Relaxed structures: CdSnS2

In CdSnS2, every S atom was replaced by O, Se or Te. Each began in the structure of CdSnS2, and the atoms and the lattice relaxed within its symmetry.

CdSnTe2 (P4mm), unstable to distortion according to a learned potential, relaxed in rev-vdW-DF2 (VASP):
{"group": "P4mm", "cell": {"a": 5.573, "c": 4.037}, "sites": [["Cd", "1b", 0.5, 0.5, 0.7411], ["Sn", "1a", 0, 0, 0.3326], ["Te", "2c", 0, 0.5, 0.9631]]}
